Relaxed structures: K2PuCl6

In K2PuCl6, every K atom was replaced by Na or Ag. Each began in the structure of K2PuCl6, and the atoms and the lattice relaxed within its symmetry.

K2PuCl6 (C2/m), spin-polarized, relaxed in HSE06 (our DFT code):
{"group": "C2/m", "cell": {"a": 13.166, "b": 7.38, "c": 7.543, "beta": 124.09}, "sites": [["Cl", "4i", 0.226, 0, 0.116], ["Cl", "8j", 0.0594, 0.2426, 0.2914], ["K", "4i", 0.2426, 0, 0.7139], ["Pu", "2a", 0, 0, 0]]}

Na2PuCl6 (C2/m), spin-polarized, relaxed in HSE06 (our DFT code):
{"group": "C2/m", "cell": {"a": 12.577, "b": 7.528, "c": 6.872, "beta": 117.42}, "sites": [["Cl", "4i", 0.205, 0, 0.0025], ["Cl", "8j", 0.086, 0.2358, 0.3133], ["Na", "4i", 0.2451, 0, 0.6438], ["Pu", "2a", 0, 0, 0]]}

Ag2PuCl6 (C2/m), spin-polarized, relaxed in r2SCAN (VASP):
{"group": "C2/m", "cell": {"a": 11.524, "b": 7.298, "c": 6.484, "beta": 118.04}, "sites": [["Ag", "4i", 0.2294, 0, 0.6331], ["Cl", "4i", 0.2321, 0, 0.0291], ["Cl", "8j", 0.0776, 0.2538, 0.3213], ["Pu", "2a", 0, 0, 0]]}

Ag2PuCl6 (C2/m), spin-polarized, relaxed in HSE06 (our DFT code):
{"group": "C2/m", "cell": {"a": 12.098, "b": 7.495, "c": 6.653, "beta": 117.46}, "sites": [["Ag", "4i", 0.234, 0, 0.6245], ["Cl", "4i", 0.2106, 0, 0.9921], ["Cl", "8j", 0.0844, 0.2473, 0.3118], ["Pu", "2a", 0, 0, 0]]}
